Relaxed structures: NbFeSb

In NbFeSb, every Nb atom was replaced by V or Ta. Each began in the structure of NbFeSb, and the atoms and the lattice relaxed within its symmetry.

NbFeSb (F-43m), relaxed in LDA (GPAW):
{"group": "F-43m", "cell": {"a": 5.833}, "sites": [["Fe", "4c", 0.25, 0.25, 0.25], ["Nb", "4a", 0, 0, 0], ["Sb", "4b", 0, 0, 0.5]]}

VFeSb (F-43m), relaxed in LDA (GPAW):
{"group": "F-43m", "cell": {"a": 5.665}, "sites": [["Fe", "4c", 0.25, 0.25, 0.25], ["Sb", "4b", 0, 0, 0.5], ["V", "4a", 0, 0, 0]]}

VFeSb (F-43m), relaxed in r2SCAN (GPAW):
{"group": "F-43m", "cell": {"a": 5.763}, "sites": [["Fe", "4c", 0.25, 0.25, 0.25], ["Sb", "4b", 0, 0, 0.5], ["V", "4a", 0, 0, 0]]}

VFeSb (F-43m), held on the lattice of NbFeSb, spin-polarized, relaxed in LDA (GPAW):
{"group": "F-43m", "cell": {"a": 5.833}, "sites": [["Fe", "4c", 0.25, 0.25, 0.25], ["Sb", "4b", 0, 0, 0.5], ["V", "4a", 0, 0, 0]]}
